Mg3ZnS2Te2 (Pmm2)

This crystal was modelled from Hg3ZnSe2Te2 (Pmm2; itself made from HgTe by substitution) by replacing Hg by Mg, then replacing Se by S.

Structure relaxed by HSE06 in our DFT code. Relaxed separately: r2SCAN (our DFT code) and the machine-learned potential PET-MAD-S 1.6.

Computing times, on virtual CPUs of a shared AMD EPYC server
Method | k-points | One run
HSE06 (our DFT code) | 6×3×4 | 92 s on 2 CPUs
r2SCAN (our DFT code) | 6×3×4 | 62 s on 1 CPU
r2SCAN+D4 (our DFT code) | 6×3×4 | 32 s on 1 CPU
mTASK (VASP) | 6×3×4 | not given
r2SCANh (VASP) | 4×2×3 | not given
PET-MAD-S 1.6 | n/a | under 1 s on 1 CPU
One run is the wall time to compute the 8-atom cell from scratch, at fixed geometry with those k-points, plus any analysis of its bands, orbitals and charges, which differs between methods.

Spin-orbit coupling is left out of the properties listed below, though the crystal holds Te. The formation energy's elemental references include the S8 molecule.

Band gap (eV): HSE06 gives 2.27, r2SCAN gives 1.90
Formation energy (eV/atom): HSE06 gives −1.116, r2SCAN gives −1.150, PET-MAD-S 1.6 gives −1.175
Volume per atom (Å³): HSE06 gives 26.86, r2SCAN gives 26.77, PET-MAD-S 1.6 gives 26.74
Bulk modulus (GPa): PET-MAD-S 1.6 gives 47
Harmonic-mean electron mass (m_e): HSE06 gives 0.241, r2SCAN gives 0.253

In HSE06 the gap is nearly direct. mTASK in the program VASP disagrees on the band gap, giving 3.31 eV. PBEsol in our DFT code disagrees on the band gap, giving 1.30 eV.

At 0 K, PET-MAD-S 1.6 finds no imaginary vibration in a supercell of 32 atoms.

The crystal is orthorhombic (Pmm2). Its primitive cell in POSCAR format:
Mg3ZnS2Te2
1.0
4.223 0 0
0 8.5448 0
0 0 5.9547
Zn S Te Mg
1 2 2 3
Direct
0 0 0.977
0.5 0.5 0.7405
0.5 0 0.7647
0 0.7545 0.2415
0 0.2455 0.2415
0 0.5 0.9599
0.5 0.7557 0.5374
0.5 0.2443 0.5374

Mg has 2 S at 2.48 to 2.50 and 2 Te at 2.75 Å; Zn has 2 S at 2.46 and 2 Te at 2.62 Å.